Mg3GeN3 (R-3)

This crystal was modelled from Ca3GeN3 (R-3) by replacing Ca by Mg.

The geometry is from r2SCAN (our DFT code, 500 eV cutoff) under symmetry constraints. Values from the hybrid HSE06 (our DFT code) and PBEsol (our DFT code) follow a separate relaxation.

Computing times, on virtual CPUs of a shared AMD EPYC server
Method | k-points | One run
r2SCAN (our DFT code) | 4×4×4 | 28 s on 1 CPU
PBEsol (our DFT code) | 4×4×4 | 14 s on 1 CPU
r2SCAN+SOC (our DFT code) | 4×4×4 | 54 s on 1 CPU
HLE17 (VASP) | 4×4×4 | not given
M11 (VASP) | 3×3×3 | not given
HSE06 (our DFT code) | 3×3×3 | 49 s on 1 CPU
One run is the wall time to compute the 14-atom cell from scratch, at fixed geometry with those k-points, plus any analysis of its bands, orbitals and charges, which differs between methods. Semilocal runs correct the energies, forces and stresses of HSE06 (our DFT code) for a coarse k-mesh, and a single run's time leaves them out.

For the thermal conductivity, force constants were fitted to randomly displaced supercells, with k-meshes of their own, for the phonons' Boltzmann equation with three-phonon, four-phonon and isotope scattering. The crystal is perfect, ordered and at its 0 K volume, and conduction and scattering by electrons are left out. With r2SCAN or PBEsol, half of about 90 measured crystals came within a fifth and nine in ten within a factor of 2, not counting the softest and most anharmonic, for which no value is given. Heat that tunnels between modes is added, by Wigner's formula. The HSE06 k-mesh is coarse, which can put its gap about 0.05 eV off.

The crystal is trigonal, R-3 (No. 148, hexagonal axes), with a = 8.526 Å, c = 8.852 Å. Its sites are N 18f (0.4504, 0.1429, 0.046); Mg 18f (0.0182, 0.2792, 0.210); Ge 6c (0, 0, 0.363).

At 0 K, r2SCAN finds no imaginary vibration at the zone centre, though the machine-learned potential PET-MAD-S 1.6 finds it unstable, with imaginary vibration at the zone centre (down to 37i cm⁻¹).

Property | r2SCAN | HSE06 | PBEsol
Band gap (eV) | 2.48 | 3.10 | 2.02
Formation energy (eV/atom) | −0.678 | −0.555 | −0.602
Volume per atom (Å³) | 13.27 | 13.27 | 13.24
Mean lattice thermal conductivity at 300 K (W/(m K)) | 5.36 | n/a | 3.94
Mean static permittivity | n/a | n/a | 13.2

In r2SCAN the gap is indirect; the valence edge is mainly N p; the conduction edge is mainly Mg s and N s. M11 typically makes a semiconductor's gap 4.2 eV too wide. The hybrid M11 in the program VASP disagrees on the band gap, giving 7.17 eV.